Relaxed structures: Ga3PAsSb

Films of Ga3PAsSb with (010) faces were cut to different thicknesses. Each has the bulk's composition, and bare surfaces. Indices refer to the conventional cell of the ordered crystal (Cm). The in-plane lattice was held at the bulk's, and all atoms relaxed.

The (010) surface of Ga3PAsSb (Cm), 4.1 Å film, relaxed in PBEsol (VASP):
12
Lattice="12.1547 -0.0001 0 -0.0019 5.7249 0 0 0 15.0285" pbc="T T F"
Sb 0.018 4.063 5.992
As 8.05 4.078 6.294
P 4.083 4.073 6.461
Ga 10.056 3.019 7.164
Ga 2.129 3.063 7.214
Ga 6.043 3.171 7.35
Ga 12.122 0.309 7.678
Ga 8.208 0.2 7.814
Ga 3.98 0.157 7.864
P 10.161 1.211 8.567
As 1.974 1.216 8.735
Sb 6.096 1.201 9.037

The (010) surface of Ga3PAsSb (Cm), 6.1 Å film, relaxed in PBEsol (VASP):
18
Lattice="12.1547 -0.0001 0 -0.0019 5.7249 0 0 0 17.0571" pbc="T T F"
Sb 12.143 4.341 6.139
As 8.123 4.321 6.281
P 4.038 4.306 6.368
Ga 10.037 2.967 6.921
Ga 2.156 3.052 6.896
Ga 6.033 3.222 6.865
As 2.048 1.216 8.529
Sb 6.078 1.194 8.529
P 10.109 1.226 8.529
Ga 3.952 5.333 8.529
Ga 8.26 5.416 8.529
Ga 12.096 5.6 8.529
Ga 10.037 2.967 10.136
Ga 2.156 3.052 10.161
Ga 6.033 3.222 10.192
P 4.038 4.306 10.689
As 8.123 4.321 10.776
Sb 12.143 4.341 10.918

The (010) surface of Ga3PAsSb (Cm), 8.1 Å film, relaxed in PBEsol (VASP):
24
Lattice="12.1547 -0.0001 0 -0.0019 5.7249 0 0 0 19.0856" pbc="T T F"
Sb 12.146 4.302 6.076
As 8.116 4.329 6.272
P 4.044 4.332 6.388
Ga 10.03 3.04 7.03
Ga 2.164 3.116 6.996
Ga 6.032 3.272 6.954
Ga 12.103 0.007 8.332
Ga 8.241 5.529 8.43
Ga 3.962 5.437 8.475
As 2.055 1.279 8.58
Sb 6.072 1.287 8.607
P 10.105 1.279 8.578
P 4.027 4.142 10.508
As 8.132 4.142 10.505
Sb 12.149 4.149 10.478
Ga 10.041 2.575 10.611
Ga 2.165 2.667 10.656
Ga 6.025 2.87 10.754
Ga 3.953 0.178 12.056
Ga 8.242 0.254 12.09
Ga 12.111 0.41 12.132
P 10.122 1.47 12.698
As 2.039 1.467 12.813
Sb 6.069 1.439 13.01
